Triclinic Ga3Bi3Te4Se2 from first principles

This crystal was modelled from GaBiTe2 (R-3m) by replacing 33.3% of the Te by Se in an ordered pattern.

How was it computed?
Our DFT code relaxed the cell in r2SCAN, with our DFT code's soft PAW datasets, plane waves to 500 eV, Gaussian smearing of 0.02 eV. That geometry also served for r2SCAN+SOC (our DFT code). A copy was also relaxed with PBEsol (our DFT code).

Computing times, on virtual CPUs of a shared AMD EPYC server
Method | k-points | One run
r2SCAN (our DFT code) | 4×4×4 | 79 s on 2 CPUs
PBEsol (our DFT code) | 4×4×4 | 76 s on 1 CPU
r2SCAN+SOC (our DFT code) | 4×4×4 | 2.8 min on 6 CPUs
HSE06 (VASP) | 2×2×2 | not given
G0W0@HSE06 (VASP) | 2×2×2 | not given
evGW@r2SCAN (VASP) | 2×2×2 | not given
One run is the wall time to compute the 12-atom cell from scratch, at fixed geometry with those k-points, plus any analysis of its bands, orbitals and charges, which differs between methods.

Where are the atoms?
{"space_group": "P-1 (No. 2)", "abc_angstrom": [7.559, 7.571, 7.589], "angles": [60.14, 80.37, 70.42], "sites": [["Ga", "1e", 0.5, 0.5, 0], ["Ga", "2i", 0.494, 0.1464, 0.6544], ["Te", "2i", 0.7406, 0.7465, 0.0098], ["Se", "2i", 0.7572, 0.0819, 0.3253], ["Te", "2i", 0.2592, 0.5759, 0.3342], ["Bi", "1a", 0, 0, 0], ["Bi", "2i", 0.0015, 0.6769, 0.6612]]}

What is known of its stability?
At 0 K, r2SCAN finds it unstable, with imaginary vibration at the zone centre (down to 51i cm⁻¹), though PBEsol finds no imaginary vibration at the zone centre. Its r2SCAN energy of mixing from GaBiTe2 and GaBiSe2 in the R-3m structure is +13 meV/atom.

What does the calculation predict?
Property | r2SCAN | PBEsol | r2SCAN+SOC
Band gap (eV) | 0.17 | 0.00 | 0.05
Formation energy (eV/atom) | −0.236 | −0.233 | n/a
Volume per atom (Å³) | 29.57 | 28.08 | n/a
Bulk modulus (GPa) | n/a | 40 | n/a
Shear modulus (GPa) | n/a | 27 | n/a

The r2SCAN gap is so narrow that the bands may be crossed or inverted. evGW@r2SCAN tends to overestimate gaps. The self-consistent evGW@r2SCAN in the program VASP gives a band gap of 0.17 eV.